Relaxed structures: Nb4Cr2IrRh

In Nb4Cr2IrRh, every Nb atom was replaced by Zr or Hf. Each began in the structure of Nb4Cr2IrRh, and the atoms and the lattice relaxed within its symmetry.

Nb4Cr2IrRh (P4/mmm), relaxed in PBEsol (VASP):
{"group": "P4/mmm", "cell": {"a": 3.088, "c": 12.578}, "sites": [["Cr", "2h", 0.5, 0.5, 0.251], ["Ir", "1c", 0.5, 0.5, 0], ["Nb", "2g", 0, 0, 0.1344], ["Nb", "2g", 0, 0, 0.3674], ["Rh", "1d", 0.5, 0.5, 0.5]]}

Zr4Cr2IrRh (P4/mmm), held on the lattice of Nb4Cr2IrRh, spin-polarized, relaxed in PBEsol (VASP):
{"group": "P4/mmm", "cell": {"a": 3.088, "c": 12.578}, "sites": [["Cr", "2h", 0.5, 0.5, 0.2514], ["Ir", "1c", 0.5, 0.5, 0], ["Rh", "1d", 0.5, 0.5, 0.5], ["Zr", "2g", 0, 0, 0.131], ["Zr", "2g", 0, 0, 0.3712]]}
